Crystal record: PdCoNi4 (Pmmm)

This crystal was derived from MnCoNi4 (Pmmm) by replacing Mn by Pd.

Structure relaxed by PBEsol in the program VASP. Also run on that structure: SCAN+rVV10 (VASP). Relaxed separately: the machine-learned potential MACE-MPA-0 and r2SCAN (VASP).

Computing times, on virtual CPUs of a shared Intel Xeon server
Method | k-points | One run
PBEsol (VASP) | 14×10×5 | not given
r2SCAN (VASP) | 14×10×5 | not given
SCAN+rVV10 (VASP) | 14×10×5 | not given
MACE-MPA-0 | n/a | under 1 s on 1 CPU
PBEsol+DMFT (w2dynamics) | 16×12×6 | 13 min on 16 CPUs
One run is the wall time to compute the 6-atom cell from scratch, at fixed geometry with those k-points, plus any analysis of its bands, orbitals and charges, which differs between methods. DMFT's k-points and times are for primitive cells, which can have fewer atoms, and one run covers its bands and all the iterations of its loop.

SCAN+rVV10 is the meta-GGA SCAN with nonlocal correlation for dispersion forces. The density of states is a broadened average over interpolated bands, and can be 20% or more from the value at the Fermi level itself. Bulk PdCoNi4 was computed with parallel spins. At its relaxed geometry under PBEsol, the lower of two antiparallel starts ends within 15 meV per magnetic atom, so the true order is left open.

data_PdCoNi4
_symmetry_space_group_name_H-M 'Pmmm'
_symmetry_Int_Tables_number 47
_cell_length_a 2.53
_cell_length_b 3.486
_cell_length_c 7.591
_cell_angle_alpha 90
_cell_angle_beta 90
_cell_angle_gamma 90
loop_
_atom_site_label
_atom_site_fract_x
_atom_site_fract_y
_atom_site_fract_z
Pd1 0 0 0
Co1 0.5 0.5 0.5
Ni1 0 0 0.3422
Ni2 0.5 0.5 0.183

Property | PBEsol | MACE-MPA-0 | r2SCAN | SCAN+rVV10
Formation energy (eV/atom) | 0.025 | 0.024 | 0.021 | n/a
Spin moment per atom (μB) | 0.78 | n/a | 0.86 | 0.86
Volume per atom (Å³) | 11.16 | 11.77 | 11.39 | n/a
Bulk modulus (GPa) | n/a | 201 | n/a | n/a
Density of states at E_F (states/eV per atom) | 1.32 | n/a | 1.10 | 0.98

It has no band gap in PBEsol, and the states at the Fermi level are mainly Ni d. Dynamical mean-field theory (PBEsol+DMFT in w2dynamics; U = 7.3 eV and J = 0.88 eV on Co d; U = 8.5 eV and J = 0.93 eV on Ni d; U = 5.1 eV and J = 0.7 eV on Pd d) describes the paramagnet at 600 K. Such results depend on U and J. The paramagnet is a metal whose quasiparticles are damped, so its mass enhancement is rough. It has a mass enhancement of 2.7 and unscreened d moments of up to 1.4 μB.

At 0 K, MACE-MPA-0 finds no imaginary vibration in a supercell of 48 atoms. In PBEsol it is unstable against its elements.